Relaxed structures: W2Ir3Zn

In W2Ir3Zn, every Ir atom was replaced by Cu, Rh or Au. Each began in the structure of W2Ir3Zn, and the atoms and the lattice relaxed within its symmetry.

W2Ir3Zn (P4/mmm), relaxed in optB86b-vdW (VASP):
{"group": "P4/mmm", "cell": {"a": 2.808, "c": 11.145}, "sites": [["Ir", "1c", 0.5, 0.5, 0], ["Ir", "2h", 0.5, 0.5, 0.338], ["W", "2g", 0, 0, 0.1746], ["Zn", "1b", 0, 0, 0.5]]}

W2Ir3Zn (P4/mmm), relaxed in MS2 (VASP):
{"group": "P4/mmm", "cell": {"a": 2.78, "c": 11.037}, "sites": [["Ir", "1c", 0.5, 0.5, 0], ["Ir", "2h", 0.5, 0.5, 0.3381], ["W", "2g", 0, 0, 0.1748], ["Zn", "1b", 0, 0, 0.5]]}

W2Ir3Zn (P4/mmm), relaxed in LDA (SIESTA):
{"group": "P4/mmm", "cell": {"a": 2.777, "c": 10.886}, "sites": [["Ir", "1c", 0.5, 0.5, 0], ["Ir", "2h", 0.5, 0.5, 0.3414], ["W", "2g", 0, 0, 0.176], ["Zn", "1b", 0, 0, 0.5]]}

W2Cu3Zn (P4/mmm), relaxed in PBEsol (our DFT code) (doubtful: two programs disagree under PBEsol):
{"group": "P4/mmm", "cell": {"a": 2.649, "c": 11.209}, "sites": [["Cu", "1c", 0.5, 0.5, 0], ["Cu", "2h", 0.5, 0.5, 0.345], ["W", "2g", 0, 0, 0.174], ["Zn", "1b", 0, 0, 0.5]]}

W2Cu3Zn (P4/mmm), relaxed in optB86b-vdW (VASP):
{"group": "P4/mmm", "cell": {"a": 2.69, "c": 11.13}, "sites": [["Cu", "1c", 0.5, 0.5, 0], ["Cu", "2h", 0.5, 0.5, 0.3436], ["W", "2g", 0, 0, 0.1718], ["Zn", "1b", 0, 0, 0.5]]}

W2Cu3Zn (P4/mmm), relaxed in MS2 (VASP):
{"group": "P4/mmm", "cell": {"a": 2.661, "c": 10.966}, "sites": [["Cu", "1c", 0.5, 0.5, 0], ["Cu", "2h", 0.5, 0.5, 0.3447], ["W", "2g", 0, 0, 0.1722], ["Zn", "1b", 0, 0, 0.5]]}

W2Cu3Zn (P4/mmm), relaxed in LDA (SIESTA):
{"group": "P4/mmm", "cell": {"a": 2.615, "c": 11.126}, "sites": [["Cu", "1c", 0.5, 0.5, 0], ["Cu", "2h", 0.5, 0.5, 0.3483], ["W", "2g", 0, 0, 0.1763], ["Zn", "1b", 0, 0, 0.5]]}

W2Rh3Zn (P4/mmm), relaxed in optB86b-vdW (VASP):
{"group": "P4/mmm", "cell": {"a": 2.784, "c": 11.08}, "sites": [["Rh", "1c", 0.5, 0.5, 0], ["Rh", "2h", 0.5, 0.5, 0.3396], ["W", "2g", 0, 0, 0.1745], ["Zn", "1b", 0, 0, 0.5]]}

W2Rh3Zn (P4/mmm), relaxed in MS2 (VASP):
{"group": "P4/mmm", "cell": {"a": 2.759, "c": 10.99}, "sites": [["Rh", "1c", 0.5, 0.5, 0], ["Rh", "2h", 0.5, 0.5, 0.3395], ["W", "2g", 0, 0, 0.1748], ["Zn", "1b", 0, 0, 0.5]]}

W2Rh3Zn (P4/mmm), relaxed in LDA (SIESTA):
{"group": "P4/mmm", "cell": {"a": 2.752, "c": 10.9}, "sites": [["Rh", "1c", 0.5, 0.5, 0], ["Rh", "2h", 0.5, 0.5, 0.3417], ["W", "2g", 0, 0, 0.1755], ["Zn", "1b", 0, 0, 0.5]]}

W2Au3Zn (P4/mmm), unstable to distortion according to a learned potential, relaxed in PBEsol (our DFT code):
{"group": "P4/mmm", "cell": {"a": 2.768, "c": 12.345}, "sites": [["Au", "1c", 0.5, 0.5, 0], ["Au", "2h", 0.5, 0.5, 0.3392], ["W", "2g", 0, 0, 0.1712], ["Zn", "1b", 0, 0, 0.5]]}

W2Au3Zn (P4/mmm), unstable to distortion according to a learned potential, relaxed in optB86b-vdW (VASP):
{"group": "P4/mmm", "cell": {"a": 2.79, "c": 12.431}, "sites": [["Au", "1c", 0.5, 0.5, 0], ["Au", "2h", 0.5, 0.5, 0.3387], ["W", "2g", 0, 0, 0.1709], ["Zn", "1b", 0, 0, 0.5]]}

W2Au3Zn (P4/mmm), unstable to distortion according to a learned potential, relaxed in MS2 (VASP):
{"group": "P4/mmm", "cell": {"a": 2.756, "c": 12.321}, "sites": [["Au", "1c", 0.5, 0.5, 0], ["Au", "2h", 0.5, 0.5, 0.3388], ["W", "2g", 0, 0, 0.1709], ["Zn", "1b", 0, 0, 0.5]]}

W2Au3Zn (P4/mmm), unstable to distortion according to a learned potential, relaxed in LDA (SIESTA):
{"group": "P4/mmm", "cell": {"a": 2.748, "c": 12.218}, "sites": [["Au", "1c", 0.5, 0.5, 0], ["Au", "2h", 0.5, 0.5, 0.3426], ["W", "2g", 0, 0, 0.1726], ["Zn", "1b", 0, 0, 0.5]]}

W2Cu3Zn (P4/mmm), held on the lattice of W2Ir3Zn, relaxed in r2SCAN (our DFT code):
{"group": "P4/mmm", "cell": {"a": 2.802, "c": 11.079}, "sites": [["Cu", "1c", 0.5, 0.5, 0], ["Cu", "2h", 0.5, 0.5, 0.3403], ["W", "2g", 0, 0, 0.1694], ["Zn", "1b", 0, 0, 0.5]]}

W2Cu3Zn (P4/mmm), held on the lattice of W2Ir3Zn, relaxed in PBEsol (our DFT code):
{"group": "P4/mmm", "cell": {"a": 2.789, "c": 11.065}, "sites": [["Cu", "1c", 0.5, 0.5, 0], ["Cu", "2h", 0.5, 0.5, 0.3393], ["W", "2g", 0, 0, 0.1692], ["Zn", "1b", 0, 0, 0.5]]}

W2Cu3Zn (P4/mmm), held on the lattice of W2Ir3Zn, relaxed in optB86b-vdW (VASP):
{"group": "P4/mmm", "cell": {"a": 2.808, "c": 11.145}, "sites": [["Cu", "1c", 0.5, 0.5, 0], ["Cu", "2h", 0.5, 0.5, 0.3384], ["W", "2g", 0, 0, 0.1686], ["Zn", "1b", 0, 0, 0.5]]}

W2Cu3Zn (P4/mmm), held on the lattice of W2Ir3Zn, relaxed in MS2 (VASP):
{"group": "P4/mmm", "cell": {"a": 2.78, "c": 11.037}, "sites": [["Cu", "1c", 0.5, 0.5, 0], ["Cu", "2h", 0.5, 0.5, 0.3386], ["W", "2g", 0, 0, 0.1685], ["Zn", "1b", 0, 0, 0.5]]}

W2Cu3Zn (P4/mmm), held on the lattice of W2Ir3Zn, relaxed in LDA (SIESTA):
{"group": "P4/mmm", "cell": {"a": 2.777, "c": 10.886}, "sites": [["Cu", "1c", 0.5, 0.5, 0], ["Cu", "2h", 0.5, 0.5, 0.3444], ["W", "2g", 0, 0, 0.1715], ["Zn", "1b", 0, 0, 0.5]]}
